Relaxed structures: IrO2

In IrO2, one O atom in 16 was replaced by H, C or Br. All runs used one cell of 24 atoms, in which the atoms and the lattice relaxed.

H substituting for O in IrO2 (Pa-3), 1 in 16, relaxed in r2SCAN:
{"group": "R3", "cell": {"a": 6.867, "c": 16.963}, "sites": [["H", "3a", 0, 0, 0.1745], ["Ir", "3a", 0, 0, 0.5003], ["Ir", "3a", 0, 0, 0.9994], ["Ir", "9b", 0.1668, 0.3339, 0.3337], ["Ir", "9b", 0.17, 0.3401, 0.8338], ["O", "3a", 0, 0, 0.3233], ["O", "3a", 0, 0, 0.6743], ["O", "3a", 0, 0, 0.8227], ["O", "9b", 0.0343, 0.768, 0.4418], ["O", "9b", 0.0353, 0.7671, 0.9416], ["O", "9b", 0.1021, 0.3986, 0.2256], ["O", "9b", 0.1024, 0.4017, 0.7253]]}

H substituting for O in IrO2 (Pa-3), 1 in 16, relaxed in PBEsol:
{"group": "R3", "cell": {"a": 6.844, "c": 16.885}, "sites": [["H", "3a", 0, 0, 0.1754], ["Ir", "3a", 0, 0, 0.5003], ["Ir", "3a", 0, 0, 0.9994], ["Ir", "9b", 0.1669, 0.3339, 0.3338], ["Ir", "9b", 0.1702, 0.3413, 0.8338], ["O", "3a", 0, 0, 0.3231], ["O", "3a", 0, 0, 0.6744], ["O", "3a", 0, 0, 0.8216], ["O", "9b", 0.0331, 0.767, 0.4418], ["O", "9b", 0.0351, 0.7668, 0.9414], ["O", "9b", 0.1015, 0.3987, 0.2257], ["O", "9b", 0.1021, 0.4024, 0.7255]]}

C substituting for O in IrO2 (Pa-3), 1 in 16, relaxed in r2SCAN:
{"group": "R3", "cell": {"a": 6.931, "c": 16.828}, "sites": [["C", "3a", 0, 0, 0.1753], ["Ir", "3a", 0, 0, 0.5003], ["Ir", "3a", 0, 0, 0.9984], ["Ir", "9b", 0.1669, 0.8324, 0.3337], ["Ir", "9b", 0.1703, 0.3435, 0.8335], ["O", "3a", 0, 0, 0.3228], ["O", "3a", 0, 0, 0.6751], ["O", "3a", 0, 0, 0.8264], ["O", "9b", 0.031, 0.7645, 0.4422], ["O", "9b", 0.0354, 0.7655, 0.9418], ["O", "9b", 0.0989, 0.402, 0.2256], ["O", "9b", 0.1005, 0.4005, 0.7239]]}

C substituting for O in IrO2 (Pa-3), 1 in 16, relaxed in PBEsol:
{"group": "R3", "cell": {"a": 6.908, "c": 16.753}, "sites": [["C", "3a", 0, 0, 0.1755], ["Ir", "3a", 0, 0, 0.5003], ["Ir", "3a", 0, 0, 0.9985], ["Ir", "9b", 0.1669, 0.8325, 0.3337], ["Ir", "9b", 0.1702, 0.343, 0.8335], ["O", "3a", 0, 0, 0.3223], ["O", "3a", 0, 0, 0.6753], ["O", "3a", 0, 0, 0.8261], ["O", "9b", 0.0306, 0.7644, 0.4421], ["O", "9b", 0.0345, 0.7651, 0.9417], ["O", "9b", 0.0986, 0.4023, 0.2256], ["O", "9b", 0.1001, 0.401, 0.724]]}

Br substituting for O in IrO2 (Pa-3), 1 in 16, relaxed in r2SCAN:
{"group": "R3", "cell": {"a": 7.133, "c": 16.807}, "sites": [["Br", "3a", 0, 0, 0.1845], ["Ir", "3a", 0, 0, 0.0004], ["Ir", "3a", 0, 0, 0.4996], ["Ir", "9b", 0.0242, 0.513, 0.4988], ["Ir", "9b", 0.1682, 0.8313, 0.3331], ["O", "3a", 0, 0, 0.3311], ["O", "3a", 0, 0, 0.6728], ["O", "3a", 0, 0, 0.8195], ["O", "9b", 0.0331, 0.7722, 0.9432], ["O", "9b", 0.0401, 0.77, 0.4418], ["O", "9b", 0.0965, 0.3899, 0.7228], ["O", "9b", 0.1014, 0.4074, 0.2243]]}

Br substituting for O in IrO2 (Pa-3), 1 in 16, relaxed in PBEsol:
{"group": "R3", "cell": {"a": 7.104, "c": 16.728}, "sites": [["Br", "3a", 0, 0, 0.1865], ["Ir", "3a", 0, 0, 0.0008], ["Ir", "3a", 0, 0, 0.4993], ["Ir", "9b", 0.0241, 0.5131, 0.4986], ["Ir", "9b", 0.1681, 0.8314, 0.3329], ["O", "3a", 0, 0, 0.3322], ["O", "3a", 0, 0, 0.6727], ["O", "3a", 0, 0, 0.8182], ["O", "9b", 0.0326, 0.7717, 0.9433], ["O", "9b", 0.0394, 0.77, 0.4416], ["O", "9b", 0.0968, 0.3911, 0.723], ["O", "9b", 0.1009, 0.4073, 0.2241]]}
